RbCs2K2F5 (C2/m)

This crystal was built from RbK4F5 (C2/m) by replacing 50% of the K by Cs in an ordered pattern.

Structure relaxed by r2SCAN in our DFT code. Also run on that structure: G0W0@PBE (VASP). Relaxed separately: PBEsol (our DFT code).

Computing times, on virtual CPUs of a shared AMD EPYC server
Method | k-points | One run
r2SCAN (our DFT code) | 7×7×7 | 1.8 min on 1 CPU
PBEsol (our DFT code) | 7×7×7 | 94 s on 1 CPU
r2SCAN+rVV10 (our DFT code) | 7×7×7 | 68 s on 1 CPU
r2SCAN0 (our DFT code) | 4×4×4 | 76 s on 2 CPUs
HSE06 (our DFT code) | 4×4×4 | 49 s on 2 CPUs
G0W0@PBE (VASP) | 3×3×3 | not given
One run is the wall time to compute the 10-atom cell from scratch, at fixed geometry with those k-points, plus any analysis of its bands, orbitals and charges, which differs between methods. Semilocal runs correct the energies, forces and stresses of r2SCAN0 (our DFT code) and HSE06 (our DFT code) for a coarse k-mesh, and a single run's time leaves them out.

The G0W0@PBE gap is rough, as its basis and k-mesh aren't fully converged.

Property | r2SCAN | G0W0@PBE | PBEsol
Band gap (eV) | 6.39 | 8.72 | 5.62
Formation energy (eV/atom) | −2.869 | n/a | −2.667
Volume per atom (Å³) | 22.76 | n/a | 22.41
Mean static permittivity | 7.5 | n/a | 8.8
Harmonic-mean electron mass (m_e) | 0.468 | n/a | 0.456

In r2SCAN the gap is indirect; the valence edge is mainly F p.

At 0 K, r2SCAN finds no imaginary vibration at the zone centre. Its r2SCAN energy of mixing from RbK4F5 and RbCs4F5 in the C2/m structure is +17 meV/atom.

The crystal is monoclinic (C2/m). Its primitive cell in extended XYZ format, in Å:
10
Lattice="0 -4.0027 0 -6.6454 2.0013 0.0028 -1.8053 2.0013 -8.557" pbc="T T T"
F -4.225 2.001 -4.277
F -7.441 0 -5.815
F -1.009 0 -2.74
F -3.469 0 -7.571
F -4.981 0 -0.983
Cs -2.945 -2.001 -1.752
Cs -5.506 2.001 -6.803
K -6.037 0 -3.455
K -2.414 0 -5.1
Rb 0 0 0

Cs has 6 F at 2.83 to 3.02 Å; Rb has 6 F at 2.78 to 2.92 Å; K has 6 F at 2.67 to 2.82 Å.